Hg2Zn5Te7 (I-4m2)

The starting structure is that of ZnTe (F-43m), with 2/7 of the Zn replaced by Hg in one ordered arrangement.

How was it computed?
Our DFT code relaxed the cell in PBEsol, with our DFT code's soft PAW datasets, plane waves to 420 eV, Gaussian smearing of 0.02 eV. A copy was also relaxed with the hybrid HSE06 (our DFT code) and the hybrid HSE12s+SOC (our DFT code).

Computing times, on virtual CPUs of a shared AMD EPYC server
Method | k-points | One run
PBEsol (our DFT code) | 6×6×6 | 1.9 min on 1 CPU
SCAN+rVV10 (VASP) | 6×6×6 | not given
r2SCAN (our DFT code) | 6×6×6 | 1.9 min on 2 CPUs
HSE06 (our DFT code) | 4×4×4 | 81 s on 8 CPUs
HSE12s+SOC (our DFT code) | 4×4×4 | 7.8 min on 16 CPUs
One run is the wall time to compute the 14-atom cell from scratch, at fixed geometry with those k-points, plus any analysis of its bands, orbitals and charges, which differs between methods. Semilocal runs correct the energies, forces and stresses of HSE06 (our DFT code) and HSE12s+SOC (our DFT code) for a coarse k-mesh, and a single run's time leaves them out.

HSE12s is a refit of the screened hybrid HSE06, with more exact exchange of half the range. The HSE06 k-mesh is coarse, which can put its gap about 0.1 eV off.

Where are the atoms?
The crystal is tetragonal (I-4m2). Its primitive cell in extended XYZ format, in Å:
14
Lattice="0 -4.3701 0 -4.3701 0 0 2.185 -2.185 -21.7651" pbc="T T T"
Zn -2.185 -2.185 -15.829
Zn 0 -4.37 -18.799
Zn 0 0 0
Zn -2.185 -2.185 -2.966
Zn 0 -4.37 -5.936
Te 0 -2.185 -14.361
Te -2.185 -4.37 -17.316
Te 0 -2.185 -20.282
Te 0 -2.185 -1.483
Te -2.185 -4.37 -4.45
Te 0 -2.185 -7.404
Te -2.185 -4.37 -10.883
Hg 0 -4.37 -12.617
Hg -2.185 -2.185 -9.148

What is known of its stability?
At 0 K, PBEsol finds no imaginary vibration at the zone centre, though r2SCAN in our DFT code finds a vibration that is very soft or unstable.

What does the calculation predict?
Property | Method and value
Band gap (eV) | PBEsol gives 0.39, HSE06 gives 1.18, HSE12s+SOC gives 1.02
Formation energy (eV/atom) | PBEsol gives −0.317, HSE06 gives −0.516
Volume per atom (Å³) | PBEsol gives 29.69, HSE06 gives 30.73, HSE12s+SOC gives 30.71
Bulk modulus (GPa) | PBEsol gives 48

In PBEsol the gap is direct; the valence edge is mainly Te p; the conduction edge is mainly Zn s, Te s and Hg s.